Relaxed structures: CoAl2TeO8

Films of CoAl2TeO8 were cut with (010) or (100) faces. Each has the bulk's composition, and bare surfaces. Indices refer to the conventional cell of the ordered crystal (Cmmm). The in-plane lattice was held at the bulk's, and all atoms relaxed.

The (010) surface of CoAl2TeO8 (Cmmm), 9.5 Å film, spin-polarized, relaxed in r2SCAN:
36
Lattice="5.8023 0 0 0 6.1363 0 0 0 21.8435" pbc="T T F"
O 1.396 3.068 6.459
O 4.406 3.068 6.459
O 2.901 1.124 7.628
O 0 1.181 7.637
Te 2.901 3.068 7.62
O 0 4.955 7.637
O 2.901 5.012 7.628
Co 0 3.068 7.679
Al 1.4 0 7.86
Al 4.403 0 7.86
O 1.452 3.068 8.951
O 4.35 3.068 8.951
O 1.434 0 9.694
O 4.368 0 9.694
Co 0 0 10.922
Te 2.901 0 10.922
O 0 1.838 10.922
O 2.901 1.894 10.922
Al 1.409 3.068 10.922
Al 4.394 3.068 10.922
O 2.901 4.242 10.922
O 0 4.299 10.922
O 1.434 0 12.149
O 4.368 0 12.149
O 1.452 3.068 12.893
O 4.35 3.068 12.893
Al 1.4 0 13.983
Al 4.403 0 13.983
O 2.901 1.124 14.215
O 0 1.181 14.206
Co 0 3.068 14.164
Te 2.901 3.068 14.223
O 0 4.955 14.206
O 2.901 5.012 14.215
O 1.396 3.068 15.384
O 4.406 3.068 15.384

The (010) surface of CoAl2TeO8 (Cmmm), 9.5 Å film, spin-polarized, relaxed in PBEsol:
36
Lattice="5.8186 0 0 0 6.1478 0 0 0 21.8435" pbc="T T F"
O 1.378 3.074 6.443
O 4.44 3.074 6.443
O 2.909 1.118 7.607
O 0 1.183 7.62
Te 2.909 3.074 7.611
O 0 4.965 7.62
O 2.909 5.03 7.607
Co 0 3.074 7.668
Al 1.4 0 7.858
Al 4.418 0 7.858
O 1.434 3.074 8.931
O 4.385 3.074 8.931
O 1.423 0 9.693
O 4.395 0 9.693
Co 0 0 10.922
Te 2.909 0 10.922
O 0 1.849 10.922
O 2.909 1.912 10.922
Al 1.397 3.074 10.922
Al 4.422 3.074 10.922
O 2.909 4.236 10.922
O 0 4.299 10.922
O 1.423 0 12.15
O 4.395 0 12.15
O 1.434 3.074 12.912
O 4.385 3.074 12.912
Al 1.4 0 13.986
Al 4.418 0 13.986
O 2.909 1.118 14.237
O 0 1.183 14.224
Co 0 3.074 14.176
Te 2.909 3.074 14.233
O 0 4.965 14.224
O 2.909 5.03 14.237
O 1.378 3.074 15.4
O 4.44 3.074 15.4

The (100) surface of CoAl2TeO8 (Cmmm), 9.2 Å film, spin-polarized, relaxed in r2SCAN:
36
Lattice="5.8023 0 0 0 6.3555 0 0 0 21.614" pbc="T T F"
O 0 0 6.503
O 2.901 0 6.474
O 1.492 1.932 7.435
O 4.31 1.932 7.435
O 1.492 4.423 7.435
O 4.31 4.423 7.435
Al 1.417 0 7.646
Al 4.385 0 7.646
Te 2.901 3.178 7.738
Co 0 3.178 7.794
O 0 0 8.927
O 2.901 0 8.886
O 0 3.178 9.591
O 2.901 3.178 9.609
Co 0 0 10.807
Te 2.901 0 10.807
O 1.44 1.259 10.807
O 4.362 1.259 10.807
Al 1.379 3.178 10.807
Al 4.424 3.178 10.807
O 1.44 5.097 10.807
O 4.362 5.097 10.807
O 0 3.178 12.023
O 2.901 3.178 12.005
O 0 0 12.687
O 2.901 0 12.728
Co 0 3.178 13.82
Te 2.901 3.178 13.876
Al 1.417 0 13.968
Al 4.385 0 13.968
O 1.492 1.932 14.179
O 4.31 1.932 14.179
O 1.492 4.423 14.179
O 4.31 4.423 14.179
O 0 0 15.111
O 2.901 0 15.14

The (100) surface of CoAl2TeO8 (Cmmm), 9.2 Å film, spin-polarized, relaxed in PBEsol (doubtful):
36
Lattice="5.8186 0 0 0 6.3631 0 0 0 21.614" pbc="T T F"
O 0 0 6.532
O 2.909 0 6.565
O 1.367 1.96 7.549
O 4.452 1.96 7.549
O 1.367 4.403 7.549
O 4.452 4.403 7.549
Al 1.436 0 7.597
Al 4.382 0 7.597
Te 2.909 3.182 7.714
Co 0 3.182 7.798
O 2.909 0 8.9
O 0 0 8.975
O 0 3.182 9.604
O 2.909 3.182 9.612
Co 0 0 10.807
Te 2.909 0 10.807
O 1.414 1.264 10.807
O 4.404 1.264 10.807
Al 1.404 3.182 10.807
Al 4.415 3.182 10.807
O 1.414 5.099 10.807
O 4.404 5.099 10.807
O 0 3.182 12.01
O 2.909 3.182 12.002
O 0 0 12.639
O 2.909 0 12.714
Co 0 3.182 13.816
Te 2.909 3.182 13.9
Al 1.436 0 14.017
Al 4.382 0 14.017
O 1.367 1.96 14.065
O 4.452 1.96 14.065
O 1.367 4.403 14.065
O 4.452 4.403 14.065
O 2.909 0 15.049
O 0 0 15.082
